Orthorhombic TaNbCN from first principles

TaNbCN was derived from TaNbN2 (Pmma; itself made from NbN by substitution) by making a 2 + 2 superlattice of N and C (010) planes ({11-20} on the underlying hexagonal axes).

Method
VASP relaxed the cell in PBE, with PBE PAW potentials (C, N, Nb_sv, Ta_pv), a 520 eV cutoff, Gaussian smearing of 0.1 eV. A copy was also relaxed with the machine-learned potential PET-OMat-S.

Computing times, on virtual CPUs of a shared server
Method | k-points | One run
PBE (VASP) | 6×6×5 | 5 min on 2 CPUs
PET-OMat-S | n/a | under 1 s on 1 CPU
One run is the wall time to compute the 16-atom cell from scratch, at fixed geometry with those k-points, plus any analysis of its bands, orbitals and charges, which differs between methods.

The density of states is a broadened average over interpolated bands, and can be 20% or more from the value at the Fermi level itself. The formation energy's elemental references include diamond-cubic C.

Structure
data_TaNbCN
_symmetry_space_group_name_H-M 'Pma2'
_symmetry_Int_Tables_number 28
_cell_length_a 5.466
_cell_length_b 5.269
_cell_length_c 6.086
_cell_angle_alpha 90
_cell_angle_beta 90
_cell_angle_gamma 90
loop_
_atom_site_label
_atom_site_fract_x
_atom_site_fract_y
_atom_site_fract_z
C1 0 0 0.0034
N1 0 0 0.4972
C2 0 0.5 0.7472
N2 0 0.5 0.2521
Nb1 0.25 0.6661 0.9983
Nb2 0.25 0.6634 0.5012
Ta1 0.25 0.1679 0.7517
Ta2 0.25 0.1673 0.2488

Properties
Method | Formation energy (eV/atom) | Volume per atom (Å³) | Bulk modulus (GPa) | Density of states within 0.4 eV of E_F (states/eV per atom)
PBE | −0.845 | 10.95 | n/a | 0.40
PET-OMat-S | −0.816 | 11.03 | 309 | n/a

It has no band gap in PBE, and the states at the Fermi level are mainly Nb d and Ta d.

Stability
At 0 K, PET-OMat-S finds no imaginary vibration in a supercell of 32 atoms.